Crystal record: Sr3Ti4Cr2O15 (C2)

The starting structure is that of BaTi2O5 (C2), with the Ti on one of its sites replaced by Cr, and Ba replaced by Sr.

Method
VASP relaxed the atoms and the lattice in PBE+U, with PBE PAW potentials (O, Ti_pv, Cr_pv, Sr_sv), a 520 eV cutoff, Gaussian smearing of 0.05 eV, U = 3.7 eV on Cr d and 6×6×3 k-points along the computed cell's own vectors. r2SCAN was run once at that geometry, with no U, from the same starting spins. Its potential for Cr has the 3p shell in the core. The spins are collinear and spin–orbit coupling is left out, so no moment has an orbital part. An atom's moment is the part within a sphere round it, so the atoms' moments needn't add up to the cell's. In a test, such moments on V to Ni lay typically 0.2 to 0.4 μB from measured ordered moments. In a test, a search of spin orders like the one below ended with antiparallel spins for three in four known antiferromagnets, and with parallel ones for seven in eight ferromagnets.

Computing times, on virtual CPUs of a shared Intel Xeon server
Method | k-points | Work | Runs | Total CPU time
PBE+U (VASP) | 6×6×3 | 1 cell of 24 atoms, relaxed | 7 | 6.2 h
r2SCAN (VASP) | 6×6×3 | 1 cell of 24 atoms, fixed geometry | 1 | 3.1 h
A total includes any relaxation, mostly from another method's geometry, and further runs for band edges, spin states, other properties or references, whose cells and meshes can differ.

The PBE+U formation energy is against the pure elements, each relaxed by the same method but with no U on Cr. It includes the fitted corrections of Wang et al. (2021) that the Materials Project uses: −0.687 eV for each O and −1.999 eV for each Cr. In a test on known compounds, such values lay typically 0.05 eV per atom from measured enthalpies, and over 0.18 in one case of ten. It doesn't show whether the crystal is stable against other compounds.

Structure
The crystal is monoclinic, C2 (No. 5), with a = 16.612 Å, b = 3.845 Å, c = 9.641 Å, β = 102.7°. These and the sites are of the conventional cell, and the computed one has 24 atoms.

Element | Site | Position | Spin moment in PBE+U (μB) | Spin moment in r2SCAN (μB)
O | 4c | 0.3015, 0.4929, 0.1121 | 0.00 | 0.00
O | 4c | 0.2361, 0.4910, 0.4014 | −0.06 | −0.04
O | 4c | 0.1758, 0.4911, 0.6618 | −0.01 | −0.01
O | 4c | 0.1514, 0.9926, 0.1874 | 0.01 | 0.03
O | 2a | 0, 0.9871, 0 | −0.01 | −0.01
O | 4c | 0.0267, 0.4884, 0.2053 | −0.01 | −0.02
O | 4c | 0.4490, 0.4891, 0.3201 | 0.00 | 0.00
O | 4c | 0.3898, 0.4916, 0.5770 | −0.14 | −0.15
Ti | 4c | 0.0378, 0.0044, 0.2055 | 0.02 | 0.03
Ti | 4c | 0.3373, 0.4912, 0.2984 | 0.01 | 0.01
Cr | 4c | 0.2912, 0.4908, 0.6179 | 2.17 | 2.12
Sr | 4c | 0.1408, 0.4949, 0.0122 | 0.00 | 0.00
Sr | 2b | 0, 0.4916, 1/2 | 0.00 | 0.00

Results
Net spin moment of the 24-atom cell: PBE+U gives 4.00 μB, r2SCAN gives 4.00 μB
Formation energy: PBE+U gives −3.146 eV/atom
Volume: PBE+U gives 12.51 Å³ per atom

In PBE+U the state given has parallel spins, and a gap at the computed k-points. Its spins started with sizes of 0.6 μB on Ti and 4 μB on Cr. The crystal was first relaxed from a start with parallel spins, and one other pattern of signs was then tried at that geometry. The first state is the one given. The other had antiparallel spins that cancel, and lay 4 meV per atom of Cr above it. So small a difference leaves the true order open. The relaxation kept the symmetry of the atoms and their starting spins. Any distortions of under 0.02 Å were then averaged out.